Relaxed structures: Ti3In2

Films of Ti3In2 with (10-11) faces were cut to different thicknesses. Each has the bulk's composition, and bare surfaces. Indices refer to the conventional cell of the ordered crystal (R-3m). On the cubic axes of the simpler crystal in which Ti and In aren't told apart, (10-11) is of the type {411}. The in-plane lattice was held at the bulk's, and all atoms relaxed.

The (10-11) surface of Ti3In2 (R-3m), 3.9 Å film, spin-polarized, relaxed in PBEsol:
5
Lattice="4.6508 0 0 -2.3254 5.06 0 0 0 16.1284" pbc="T T F"
In 0 1.813 6.604
Ti 2.325 3.713 7.27
Ti 2.325 1.069 8.064
Ti 0 3.485 8.858
In 0 0.325 9.524

The (10-11) surface of Ti3In2 (R-3m), 7.8 Å film, spin-polarized, relaxed in PBEsol:
10
Lattice="4.6508 0 0 -2.3254 5.06 0 0 0 20.0118" pbc="T T F"
In 0 1.793 6.571
Ti 2.325 3.804 7.332
Ti 2.325 0.967 7.986
Ti 0 3.37 8.844
In 0 0.475 9.633
In 2.325 2.731 10.379
Ti 0 4.896 11.168
Ti 0 2.239 12.026
Ti 2.325 4.462 12.68
In 2.325 1.413 13.441

The (10-11) surface of Ti3In2 (R-3m), 11.7 Å film, spin-polarized, relaxed in PBEsol:
15
Lattice="4.6508 0 0 -2.3254 5.06 0 0 0 23.8952" pbc="T T F"
In 0 1.82 6.606
Ti 2.325 3.826 7.306
Ti 2.325 0.918 7.977
Ti 0 3.395 8.878
In 0 0.437 9.617
In 2.325 2.707 10.319
Ti 0 4.964 11.242
Ti 0 2.137 11.948
Ti 2.325 4.37 12.654
In 2.325 1.568 13.576
In 0 3.837 14.278
Ti 0 0.88 15.018
Ti 2.325 3.356 15.918
Ti 2.325 0.448 16.589
In 0 2.455 17.289
